Orthorhombic ZrVN from first principles

This crystal was modelled from ZrTiN (Pmn21; itself made from Ti2N by substitution) by replacing Ti by V.

We optimised the atoms and lattice with plane-wave PBE in VASP, keeping the symmetry. For comparison we relaxed it with the machine-learned potential MACE-MPA-0.

Computing times, on virtual CPUs of a shared server
Method | k-points | One run
PBE (VASP) | 11×7×7 | 1.9 min on 1 CPU
r2SCAN (VASP) | 11×7×7 | 5 min on 1 CPU
MACE-MPA-0 | n/a | under 1 s on 1 CPU
One run is the wall time to compute the 6-atom cell from scratch, at fixed geometry with those k-points, plus any analysis of its bands, orbitals and charges, which differs between methods.

The density of states is a broadened average over interpolated bands, and can be 20% or more from the value at the Fermi level itself.

data_ZrVN
_symmetry_space_group_name_H-M 'Pmn21'
_symmetry_Int_Tables_number 31
_cell_length_a 3.054
_cell_length_b 5.282
_cell_length_c 4.915
_cell_angle_alpha 90
_cell_angle_beta 90
_cell_angle_gamma 90
loop_
_atom_site_label
_atom_site_fract_x
_atom_site_fract_y
_atom_site_fract_z
N1 0 0.7834 0.0087
V1 0 0.0851 0.7419
Zr1 0 0.4074 0.2494

At 0 K, MACE-MPA-0 finds no imaginary vibration in a supercell of 48 atoms.

Property | PBE | MACE-MPA-0
Formation energy (eV/atom) | −0.984 | −0.990
Volume per atom (Å³) | 13.21 | 13.21
Bulk modulus (GPa) | n/a | 181
Density of states at E_F (states/eV per atom) | 0.62 | n/a

It has no band gap in PBE, and the states at the Fermi level are mainly V d and Zr d.